BaSrS2O8 (R-3)

This crystal was built from BaSrSe2O8 (R-3) by replacing Se by S.

Method
The geometry is from r2SCAN (our DFT code, 500 eV cutoff) under symmetry constraints. Values from the hybrid HSE06 (our DFT code) and PBEsol (our DFT code) follow a separate relaxation.

Computing times, on virtual CPUs of a shared AMD EPYC server
Method | k-points | One run
r2SCAN (our DFT code) | 6×6×6 | 49 s on 1 CPU
PBEsol (our DFT code) | 6×6×6 | 28 s on 1 CPU
r2SCAN+D3(BJ) (our DFT code) | 6×6×6 | 36 s on 1 CPU
MS-PBEl (VASP) | 6×6×6 | not given
HSE06 (our DFT code) | 3×3×3 | 41 s on 1 CPU
HISS+SOC (our DFT code) | 3×3×3 | 2.2 min on 2 CPUs
One run is the wall time to compute the 12-atom cell from scratch, at fixed geometry with those k-points, plus any analysis of its bands, orbitals and charges, which differs between methods. Semilocal runs correct the energies, forces and stresses of HSE06 (our DFT code) and HISS+SOC (our DFT code) for a coarse k-mesh, and a single run's time leaves them out.

The formation energy's elemental references include the S8 molecule. The HSE06 k-mesh is coarse, which can put its gap about 0.05 eV off.

Properties
Band gap (eV): r2SCAN gives 6.72, HSE06 gives 7.79, PBEsol gives 5.94
Formation energy (eV/atom): r2SCAN gives −2.408, HSE06 gives −2.307, PBEsol gives −2.316
Volume per atom (Å³): r2SCAN gives 14.60, HSE06 gives 14.88, PBEsol gives 14.39
Mean static permittivity: r2SCAN gives 8.3, PBEsol gives 9.2
Bulk modulus (GPa): HSE06 gives 44, PBEsol gives 48
Harmonic-mean electron mass (m_e): r2SCAN gives 0.477, HSE06 gives 0.474, PBEsol gives 0.477

In r2SCAN the gap is direct; the valence edge is mainly O p.

Stability
At 0 K, r2SCAN finds no imaginary vibration at the zone centre.

Structure
The crystal is trigonal (R-3). Its primitive cell in extended XYZ format, in Å:
12
Lattice="-5.1438 0 0 2.5719 -4.4547 0 2.5719 1.4849 7.6477" pbc="T T T"
O 0 -2.97 0.329
O 0 0 7.319
O -0.546 -1.29 5.352
O 0.546 -1.679 2.296
O 1.727 -3.337 5.352
O -1.727 0.367 2.296
O 1.39 0.173 5.352
O -1.39 -3.142 2.296
S 0 -2.97 1.81
S 0 0 5.837
Sr 2.572 -1.485 3.824
Ba 0 0 0

Sr has 6 O at 2.55 Å.